Relaxed structures: SrCd2Ge2

Films of SrCd2Ge2 with (100) faces were cut to different thicknesses. Each has the bulk's composition, and bare surfaces. The in-plane lattice was held at the bulk's, and all atoms relaxed.

SrCd2Ge2 (I4/mmm), relaxed in r2SCAN:
{"group": "I4/mmm", "cell": {"a": 4.542, "c": 11.598}, "sites": [["Cd", "4d", 0, 0.5, 0.25], ["Ge", "4e", 0, 0, 0.3909], ["Sr", "2a", 0, 0, 0]]}

SrCd2Ge2 (I4/mmm), relaxed in r2SCAN+SOC:
{"group": "I4/mmm", "cell": {"a": 4.54, "c": 11.597}, "sites": [["Cd", "4d", 0, 0.5, 0.25], ["Ge", "4e", 0, 0, 0.3909], ["Sr", "2a", 0, 0, 0]]}

The (100) surface of SrCd2Ge2 (I4/mmm), 4.5 Å film, relaxed in r2SCAN:
10
Lattice="11.5977 0 0 0 4.5415 0 0 0 15.2312" pbc="T T F"
Cd 2.709 0 6.377
Cd 8.889 0 6.377
Sr 5.799 2.271 6.633
Ge 1.288 2.271 6.728
Ge 10.31 2.271 6.728
Ge 4.511 0 8.503
Ge 7.086 0 8.503
Sr 0 0 8.599
Cd 3.09 2.271 8.854
Cd 8.508 2.271 8.854

The (100) surface of SrCd2Ge2 (I4/mmm), 4.5 Å film, relaxed in PBEsol:
10
Lattice="11.6707 0 0 0 4.462 0 0 0 15.2312" pbc="T T F"
Cd 2.756 0 6.399
Cd 8.914 0 6.399
Sr 5.835 2.231 6.631
Ge 1.296 2.231 6.726
Ge 10.375 2.231 6.726
Ge 4.54 0 8.505
Ge 7.131 0 8.505
Sr 0 0 8.6
Cd 3.079 2.231 8.832
Cd 8.592 2.231 8.832

The (100) surface of SrCd2Ge2 (I4/mmm), 6.7 Å film, relaxed in r2SCAN:
15
Lattice="11.5977 0 0 0 4.5415 0 0 0 17.4624" pbc="T T F"
Cd 2.73 0 6.279
Cd 8.868 0 6.279
Ge 1.231 2.271 6.378
Ge 10.367 2.271 6.378
Sr 5.799 2.271 6.656
Sr 0 0 8.731
Ge 4.469 0 8.731
Ge 7.129 0 8.731
Cd 2.733 2.271 8.731
Cd 8.865 2.271 8.731
Sr 5.799 2.271 10.806
Ge 1.231 2.271 11.084
Ge 10.367 2.271 11.084
Cd 2.73 0 11.183
Cd 8.868 0 11.183

The (100) surface of SrCd2Ge2 (I4/mmm), 6.7 Å film, relaxed in PBEsol:
15
Lattice="11.6707 0 0 0 4.462 0 0 0 17.4624" pbc="T T F"
Cd 2.76 0 6.365
Cd 8.911 0 6.365
Ge 1.235 2.231 6.373
Ge 10.436 2.231 6.373
Sr 5.835 2.231 6.695
Sr 0 0 8.731
Ge 4.473 0 8.731
Ge 7.198 0 8.731
Cd 2.71 2.231 8.731
Cd 8.961 2.231 8.731
Sr 5.835 2.231 10.767
Cd 2.76 0 11.098
Cd 8.911 0 11.098
Ge 1.235 2.231 11.09
Ge 10.436 2.231 11.09

The (100) surface of SrCd2Ge2 (I4/mmm), 8.9 Å film, relaxed in r2SCAN:
20
Lattice="11.5977 0 0 0 4.5415 0 0 0 19.6935" pbc="T T F"
Cd 2.59 0 6.278
Cd 9.008 0 6.278
Ge 1.262 2.271 6.494
Ge 10.336 2.271 6.494
Sr 5.799 2.271 6.634
Ge 4.477 0 8.468
Ge 7.121 0 8.468
Sr 0 0 8.798
Cd 2.795 2.271 8.779
Cd 8.803 2.271 8.779
Cd 3.004 0 10.915
Cd 8.593 0 10.915
Sr 5.799 2.271 10.896
Ge 1.322 2.271 11.225
Ge 10.276 2.271 11.225
Sr 0 0 13.059
Ge 4.537 0 13.199
Ge 7.061 0 13.199
Cd 3.209 2.271 13.415
Cd 8.388 2.271 13.415

The (100) surface of SrCd2Ge2 (I4/mmm), 8.9 Å film, relaxed in PBEsol:
20
Lattice="11.6707 0 0 0 4.462 0 0 0 19.6935" pbc="T T F"
Cd 2.643 0 6.408
Cd 9.028 0 6.408
Ge 1.252 2.231 6.48
Ge 10.419 2.231 6.48
Sr 5.835 2.231 6.683
Ge 4.511 0 8.512
Ge 7.16 0 8.512
Sr 0 0 8.843
Cd 2.786 2.231 8.781
Cd 8.884 2.231 8.781
Cd 3.049 0 10.912
Cd 8.622 0 10.912
Sr 5.835 2.231 10.851
Ge 1.324 2.231 11.182
Ge 10.346 2.231 11.182
Sr 0 0 13.011
Ge 4.583 0 13.213
Ge 7.087 0 13.213
Cd 3.193 2.231 13.286
Cd 8.478 2.231 13.286

The (100) surface of SrCd2Ge2 (I4/mmm), 8.9 Å film, relaxed in r2SCAN+SOC:
20
Lattice="11.597 0 0 0 4.5395 0 0 0 19.6935" pbc="T T F"
Cd 2.592 0 6.281
Cd 9.005 0 6.281
Ge 1.262 2.27 6.494
Ge 10.335 2.27 6.494
Sr 5.799 2.27 6.632
Ge 4.477 0 8.471
Ge 7.12 0 8.471
Sr 0 0 8.797
Cd 2.793 2.27 8.779
Cd 8.804 2.27 8.779
Cd 3.006 0 10.915
Cd 8.591 0 10.915
Sr 5.799 2.27 10.896
Ge 1.322 2.27 11.222
Ge 10.275 2.27 11.222
Sr 0 0 13.061
Ge 4.537 0 13.2
Ge 7.06 0 13.2
Cd 3.207 2.27 13.412
Cd 8.39 2.27 13.412
